Relaxed structures: CuPtF6

In CuPtF6, one Cu atom in 6 (site 1 of 2) was replaced by Cr, Ga or Sb. All runs used one cell of 48 atoms, in which the atoms and the lattice relaxed.

CuPtF6 (P-1), spin-polarized, relaxed in r2SCAN:
{"group": "P-1", "cell": {"a": 4.904, "b": 4.918, "c": 9.62, "alpha": 75.9, "beta": 75.95, "gamma": 60.52}, "sites": [["Cu", "1a", 0, 0, 0], ["Cu", "1h", 0.5, 0.5, 0.5], ["F", "2i", 0.0012, 0.7458, 0.8735], ["F", "2i", 0.0833, 0.5093, 0.6282], ["F", "2i", 0.2467, 0.8509, 0.3739], ["F", "2i", 0.3053, 0.5852, 0.1299], ["F", "2i", 0.3491, 0.0504, 0.8755], ["F", "2i", 0.4488, 0.8008, 0.6254], ["Pt", "2i", 0.2808, 0.2215, 0.2502]]}

Cr substituting for Cu (site 1 of 2) in CuPtF6 (P-1), 1 in 6, spin-polarized, relaxed in r2SCAN:
{"group": "P-1", "cell": {"a": 8.568, "b": 8.59, "c": 9.66, "alpha": 98.64, "beta": 99.13, "gamma": 119.61}, "sites": [["Cr", "1a", 0, 0, 0], ["Cu", "1h", 0.5, 0.5, 0.5], ["Cu", "2i", 0.1635, 0.8328, 0.5004], ["Cu", "2i", 0.3335, 0.6691, 0.0003], ["F", "2i", 0.0639, 0.8554, 0.8777], ["F", "2i", 0.0752, 0.1757, 0.8858], ["F", "2i", 0.0815, 0.5403, 0.8756], ["F", "2i", 0.0942, 0.6669, 0.6228], ["F", "2i", 0.0986, 0.3127, 0.6362], ["F", "2i", 0.1124, 0.0007, 0.6357], ["F", "2i", 0.2131, 0.6553, 0.3716], ["F", "2i", 0.2327, 0.9984, 0.3775], ["F", "2i", 0.24, 0.3554, 0.3784], ["F", "2i", 0.2449, 0.477, 0.1292], ["F", "2i", 0.2477, 0.1337, 0.1269], ["F", "2i", 0.2701, 0.8192, 0.1264], ["F", "2i", 0.3929, 0.51, 0.8811], ["F", "2i", 0.4093, 0.1923, 0.8818], ["F", "2i", 0.4184, 0.3256, 0.6384], ["F", "2i", 0.4235, 0.8533, 0.8665], ["F", "2i", 0.4355, 0.9816, 0.6251], ["F", "2i", 0.4551, 0.6736, 0.6214], ["Pt", "2i", 0.0772, 0.4042, 0.2513], ["Pt", "2i", 0.252, 0.253, 0.7597], ["Pt", "2i", 0.4068, 0.0726, 0.2538]]}

Cr substituting for Cu (site 1 of 2) in CuPtF6 (P-1), 1 in 6, spin-polarized, relaxed in PBEsol:
{"group": "P-1", "cell": {"a": 8.65, "b": 8.667, "c": 9.618, "alpha": 98.71, "beta": 99.32, "gamma": 119.59}, "sites": [["Cr", "1a", 0, 0, 0], ["Cu", "1h", 0.5, 0.5, 0.5], ["Cu", "2i", 0.164, 0.833, 0.5006], ["Cu", "2i", 0.3337, 0.6693, 0.0018], ["F", "2i", 0.0608, 0.8545, 0.8786], ["F", "2i", 0.0746, 0.173, 0.8856], ["F", "2i", 0.0806, 0.543, 0.8764], ["F", "2i", 0.093, 0.6687, 0.6254], ["F", "2i", 0.0937, 0.3091, 0.6366], ["F", "2i", 0.1137, 0.0019, 0.6346], ["F", "2i", 0.2098, 0.6532, 0.3722], ["F", "2i", 0.2366, 0.9999, 0.3779], ["F", "2i", 0.2411, 0.3572, 0.3784], ["F", "2i", 0.2451, 0.4802, 0.1287], ["F", "2i", 0.2455, 0.132, 0.1264], ["F", "2i", 0.2745, 0.8231, 0.1275], ["F", "2i", 0.3879, 0.5066, 0.8822], ["F", "2i", 0.4075, 0.1934, 0.8805], ["F", "2i", 0.4144, 0.3274, 0.6379], ["F", "2i", 0.4261, 0.8479, 0.8686], ["F", "2i", 0.4311, 0.9741, 0.6243], ["F", "2i", 0.4569, 0.6721, 0.6218], ["Pt", "2i", 0.0782, 0.404, 0.2507], ["Pt", "2i", 0.2493, 0.252, 0.7595], ["Pt", "2i", 0.4075, 0.075, 0.2537]]}

Ga substituting for Cu (site 1 of 2) in CuPtF6 (P-1), 1 in 6, spin-polarized, relaxed in r2SCAN:
{"group": "P-1", "cell": {"a": 8.573, "b": 8.596, "c": 9.65, "alpha": 98.65, "beta": 99.15, "gamma": 119.61}, "sites": [["Cu", "1h", 0.5, 0.5, 0.5], ["Cu", "2i", 0.1632, 0.8327, 0.5005], ["Cu", "2i", 0.3335, 0.6693, 0.0002], ["F", "2i", 0.0622, 0.855, 0.8791], ["F", "2i", 0.0765, 0.1746, 0.8874], ["F", "2i", 0.0815, 0.5402, 0.8758], ["F", "2i", 0.0941, 0.6671, 0.6232], ["F", "2i", 0.0987, 0.3122, 0.6367], ["F", "2i", 0.1128, 0.0003, 0.6362], ["F", "2i", 0.2125, 0.6548, 0.3717], ["F", "2i", 0.2324, 0.9982, 0.3774], ["F", "2i", 0.2403, 0.3557, 0.3781], ["F", "2i", 0.2454, 0.4777, 0.1292], ["F", "2i", 0.2457, 0.1313, 0.1255], ["F", "2i", 0.2699, 0.8192, 0.1267], ["F", "2i", 0.3929, 0.5097, 0.8811], ["F", "2i", 0.4099, 0.1921, 0.882], ["F", "2i", 0.4179, 0.3252, 0.6382], ["F", "2i", 0.4237, 0.8534, 0.8666], ["F", "2i", 0.4357, 0.9809, 0.6248], ["F", "2i", 0.4554, 0.6736, 0.6217], ["Ga", "1a", 0, 0, 0], ["Pt", "2i", 0.0774, 0.4043, 0.251], ["Pt", "2i", 0.2523, 0.2527, 0.7601], ["Pt", "2i", 0.4065, 0.0725, 0.2538]]}

Ga substituting for Cu (site 1 of 2) in CuPtF6 (P-1), 1 in 6, spin-polarized, relaxed in PBEsol:
{"group": "P-1", "cell": {"a": 8.661, "b": 8.676, "c": 9.615, "alpha": 98.72, "beta": 99.31, "gamma": 119.58}, "sites": [["Cu", "1h", 0.5, 0.5, 0.5], ["Cu", "2i", 0.1636, 0.833, 0.5005], ["Cu", "2i", 0.3337, 0.6694, 0.0014], ["F", "2i", 0.0598, 0.8533, 0.8789], ["F", "2i", 0.0766, 0.1738, 0.8864], ["F", "2i", 0.0809, 0.5427, 0.8759], ["F", "2i", 0.0926, 0.6685, 0.6251], ["F", "2i", 0.0944, 0.3089, 0.6364], ["F", "2i", 0.1147, 0.0024, 0.6348], ["F", "2i", 0.2095, 0.6533, 0.3724], ["F", "2i", 0.2365, 0.9993, 0.3775], ["F", "2i", 0.2414, 0.358, 0.3781], ["F", "2i", 0.2447, 0.4809, 0.1287], ["F", "2i", 0.2457, 0.1306, 0.126], ["F", "2i", 0.2751, 0.8233, 0.1274], ["F", "2i", 0.3883, 0.5069, 0.8818], ["F", "2i", 0.408, 0.194, 0.8806], ["F", "2i", 0.4146, 0.3273, 0.6376], ["F", "2i", 0.4255, 0.8478, 0.868], ["F", "2i", 0.4312, 0.9742, 0.6241], ["F", "2i", 0.4572, 0.6727, 0.6214], ["Ga", "1a", 0, 0, 0], ["Pt", "2i", 0.0783, 0.4048, 0.2509], ["Pt", "2i", 0.2502, 0.2525, 0.7595], ["Pt", "2i", 0.4079, 0.0748, 0.2539]]}

Sb substituting for Cu (site 1 of 2) in CuPtF6 (P-1), 1 in 6, spin-polarized, relaxed in r2SCAN:
{"group": "P-1", "cell": {"a": 8.579, "b": 8.662, "c": 9.831, "alpha": 98.31, "beta": 99.32, "gamma": 118.98}, "sites": [["Cu", "1h", 0.5, 0.5, 0.5], ["Cu", "2i", 0.162, 0.835, 0.4994], ["Cu", "2i", 0.3322, 0.6658, 0.9988], ["F", "2i", 0.0533, 0.8167, 0.8666], ["F", "2i", 0.0776, 0.513, 0.8729], ["F", "2i", 0.0784, 0.6391, 0.6262], ["F", "2i", 0.0792, 0.1823, 0.8619], ["F", "2i", 0.0971, 0.2962, 0.615], ["F", "2i", 0.1133, 0.9908, 0.6261], ["F", "2i", 0.2195, 0.6877, 0.3702], ["F", "2i", 0.2444, 0.3777, 0.3705], ["F", "2i", 0.2534, 0.5067, 0.126], ["F", "2i", 0.2625, 0.0306, 0.3727], ["F", "2i", 0.2834, 0.1747, 0.1362], ["F", "2i", 0.2947, 0.8657, 0.1285], ["F", "2i", 0.3916, 0.4933, 0.8622], ["F", "2i", 0.3956, 0.8214, 0.8672], ["F", "2i", 0.4111, 0.1934, 0.876], ["F", "2i", 0.4165, 0.9601, 0.6239], ["F", "2i", 0.4268, 0.3119, 0.6269], ["F", "2i", 0.4283, 0.6434, 0.6142], ["Pt", "2i", 0.0858, 0.4376, 0.2523], ["Pt", "2i", 0.2567, 0.2462, 0.7431], ["Pt", "2i", 0.4357, 0.1084, 0.2574], ["Sb", "1a", 0, 0, 0]]}

Sb substituting for Cu (site 1 of 2) in CuPtF6 (P-1), 1 in 6, spin-polarized, relaxed in PBEsol:
{"group": "P-1", "cell": {"a": 8.687, "b": 8.767, "c": 9.773, "alpha": 98.35, "beta": 99.46, "gamma": 119.13}, "sites": [["Cu", "1h", 0.5, 0.5, 0.5], ["Cu", "2i", 0.1616, 0.834, 0.4992], ["Cu", "2i", 0.3319, 0.6652, 0.999], ["F", "2i", 0.0506, 0.815, 0.8687], ["F", "2i", 0.0765, 0.6426, 0.6266], ["F", "2i", 0.078, 0.5156, 0.8732], ["F", "2i", 0.0818, 0.1807, 0.8618], ["F", "2i", 0.095, 0.294, 0.6144], ["F", "2i", 0.1172, 0.9942, 0.6258], ["F", "2i", 0.2166, 0.684, 0.3697], ["F", "2i", 0.2454, 0.3807, 0.3699], ["F", "2i", 0.2524, 0.5068, 0.1259], ["F", "2i", 0.2661, 0.0259, 0.373], ["F", "2i", 0.2822, 0.1683, 0.1352], ["F", "2i", 0.3017, 0.8661, 0.1282], ["F", "2i", 0.3866, 0.4921, 0.8624], ["F", "2i", 0.3961, 0.8198, 0.8674], ["F", "2i", 0.4126, 0.1981, 0.8745], ["F", "2i", 0.4136, 0.9567, 0.6234], ["F", "2i", 0.4237, 0.316, 0.6245], ["F", "2i", 0.431, 0.646, 0.6157], ["Pt", "2i", 0.0856, 0.4368, 0.2514], ["Pt", "2i", 0.2564, 0.2473, 0.7422], ["Pt", "2i", 0.437, 0.1075, 0.2572], ["Sb", "1a", 0, 0, 0]]}
